Relaxed structures: SrCaZrTiO6

The Ca and Sr atoms of SrCaZrTiO6 were arranged in different patterns on the sites that they share. All patterns used one cell of 20 atoms with 4 of these sites, and the atoms and the lattice relaxed.

SrCaZrTiO6 (P42/m), unstable to distortion according to a learned potential, relaxed in PBE (Quantum ESPRESSO):
{"group": "P4_2/m", "cell": {"a": 5.618, "c": 8.113}, "sites": [["Ca", "2e", 0, 0, 0.25], ["O", "4i", 0, 0.5, 0.243], ["O", "4j", 0.1827, 0.8027, 0], ["O", "4j", 0.2967, 0.3121, 0], ["Sr", "2f", 0.5, 0.5, 0.25], ["Ti", "2c", 0, 0.5, 0], ["Zr", "2d", 0, 0.5, 0.5]]}

SrCaZrTiO6 (P4/n), unstable to distortion according to a learned potential, relaxed in PBE (Quantum ESPRESSO):
{"group": "P4/n", "origin": 2, "cell": {"a": 5.615, "c": 8.116}, "sites": [["Ca", "2b", 0.25, 0.75, 0.5], ["O", "2c", 0.25, 0.25, 0.007], ["O", "2c", 0.25, 0.25, 0.4933], ["O", "8g", 0.0507, 0.5657, 0.7427], ["Sr", "2a", 0.25, 0.75, 0], ["Ti", "2c", 0.25, 0.25, 0.2554], ["Zr", "2c", 0.25, 0.25, 0.7472]]}
